Relaxed structures: TiMoCSi

Shear strain was applied to TiMoCSi between [11-20] and [1-100]. The strain is the decrease of the right angle between them, in hundredths of a radian. Only the atoms relaxed in the strained cells.

TiMoCSi (R3m), +1.2% shear strain between [11-20] and [1-100], relaxed in r2SCAN (VASP):
4
Lattice="1.5529 2.6712 0 3.0738 0.0184 0 -1.5316 0.8781 -6.3797" pbc="T T T"
Si 1.554 2.671 -4.741
Mo 3.078 1.793 -2.757
C 1.542 0.897 -1.595
Ti 1.559 2.671 -0.476

TiMoCSi (R3m), +1.2% shear strain between [11-20] and [1-100], relaxed in PBEsol (VASP):
4
Lattice="1.5323 2.6359 0 3.0331 0.0182 0 -1.5113 0.8665 -6.4105" pbc="T T T"
Si 1.534 2.636 -4.778
Mo 3.037 1.769 -2.76
C 1.521 0.885 -1.601
Ti 1.539 2.636 -0.476

TiMoCSi (R3m), +2.4% shear strain between [11-20] and [1-100], relaxed in r2SCAN (VASP):
4
Lattice="1.5688 2.6804 0 3.0738 0.0369 0 -1.5262 0.8689 -6.3797" pbc="T T T"
Si 1.571 2.68 -4.742
Mo 3.082 1.812 -2.757
C 1.546 0.906 -1.595
Ti 1.581 2.68 -0.476

TiMoCSi (R3m), +2.4% shear strain between [11-20] and [1-100], relaxed in PBEsol (VASP):
4
Lattice="1.5481 2.645 0 3.0331 0.0364 0 -1.5061 0.8574 -6.4105" pbc="T T T"
Si 1.552 2.645 -4.778
Mo 3.04 1.788 -2.76
C 1.525 0.894 -1.601
Ti 1.56 2.645 -0.476

TiMoCSi (R3m), +3.6% shear strain between [11-20] and [1-100], relaxed in r2SCAN (VASP):
4
Lattice="1.5848 2.6896 0 3.0738 0.0553 0 -1.5209 0.8597 -6.3797" pbc="T T T"
Si 1.588 2.69 -4.742
Mo 3.086 1.83 -2.757
C 1.551 0.915 -1.595
Ti 1.603 2.689 -0.476

TiMoCSi (R3m), +3.6% shear strain between [11-20] and [1-100], relaxed in PBEsol (VASP):
4
Lattice="1.5639 2.6541 0 3.0331 0.0546 0 -1.5008 0.8483 -6.4105" pbc="T T T"
Si 1.569 2.655 -4.778
Mo 3.044 1.806 -2.76
C 1.53 0.903 -1.601
Ti 1.582 2.654 -0.476
